Monoclinic Mn2SeO4F2 from first principles

The starting structure is that of Pb2SO4F2 (C2/c), with Pb replaced by Mn, and S replaced by Se.

Method
VASP relaxed the atoms and the lattice in PBE+U, with PBE PAW potentials (O, F, Mn_pv, Se), a 520 eV cutoff, Gaussian smearing of 0.05 eV, U = 3.9 eV on Mn d and 5×5×3 k-points along the computed cell's own vectors. r2SCAN was run once at that geometry, with no U, from the same starting spins. The spins are collinear and spin–orbit coupling is left out, so no moment has an orbital part. An atom's moment is the part within a sphere round it, so the atoms' moments needn't add up to the cell's. In a test, such moments on V to Ni lay typically 0.2 to 0.4 μB from measured ordered moments. In a test, a search of spin orders like the one below ended with antiparallel spins for three in four known antiferromagnets, and with parallel ones for seven in eight ferromagnets.

Computing times, on virtual CPUs of a shared server
Method | k-points | Work | Runs | Total CPU time
PBE+U (VASP) | 5×5×3 | 1 cell of 18 atoms, relaxed | 6 | 2.4 h
r2SCAN (VASP) | 5×5×3 | 1 cell of 18 atoms, fixed geometry | 1 | 56 min
A total includes any relaxation, mostly from another method's geometry, and further runs for band edges, spin states, other properties or references, whose cells and meshes can differ.

The atoms moved far, or the cell changed much in shape, as it relaxed. So its bonds may not be those of the starting structure. The PBE+U formation energy is against the pure elements, each relaxed by the same method but with no U on Mn. It includes the fitted corrections of Wang et al. (2021) that the Materials Project uses: −0.687 eV for each O, −0.462 eV for each F and −1.668 eV for each Mn. In a test on known compounds, such values lay typically 0.05 eV per atom from measured enthalpies, and over 0.18 in one case of ten. It doesn't show whether the crystal is stable against other compounds.

Structure
The crystal is monoclinic (C2/c). Its 18-atom cell in extended XYZ format, in Å:
18
Lattice="6.0235 -2.4383 -0.5188 6.0235 2.4383 -0.5188 -2.8307 0 7.557" pbc="T T T"
O 5.136 -1.677 5.675
O 4.35 1.162 3.881
O 3.451 1.162 6.417
O 2.665 -1.677 4.623
O 4.08 1.677 0.844
O 6.551 1.677 1.897
O 5.765 -1.162 0.102
O 4.867 -1.162 2.639
F 6.403 0.643 5.616
F 1.398 0.643 4.682
F 2.814 -0.643 0.904
F 7.818 -0.643 1.837
Mn 7.892 -0.058 -0.207
Mn 1.325 0.058 6.727
Mn 2.74 -0.058 2.948
Mn 6.476 0.058 3.571
Se 5.316 -2.187 1.37
Se 3.901 2.187 5.149

Spin moments in μB, in the same order of atoms:
PBE+U: 0.00 0.00 0.00 0.00 0.00 0.00 0.00 0.00 0.01 −0.01 −0.01 0.01 4.66 −4.66 −4.66 4.66 0.00 0.00
r2SCAN: 0.00 0.00 0.00 0.00 0.00 0.00 0.00 0.00 0.01 −0.01 −0.01 0.01 4.60 −4.60 −4.60 4.60 0.00 0.00

Results
Property | Method and value
Net spin moment of the 18-atom cell | PBE+U gives 0.00 μB, r2SCAN gives 0.00 μB
Formation energy | PBE+U gives −1.961 eV/atom
Volume | PBE+U gives 11.93 Å³ per atom

In PBE+U the state given has antiparallel spins that cancel, and a gap at the computed k-points. Its spins started with sizes of 5 μB on Mn. The crystal was first relaxed from a start with parallel spins, and two other patterns of signs were then tried at that geometry. The lower lay 11 meV per atom of Mn below the first state, so it was relaxed in its turn and is the one given. The first had parallel spins, with a net moment of 20.00 μB for this cell. An order that wasn't tried may lie lower. The relaxation kept the symmetry of the atoms and their starting spins. Any distortions of under 0.02 Å were then averaged out.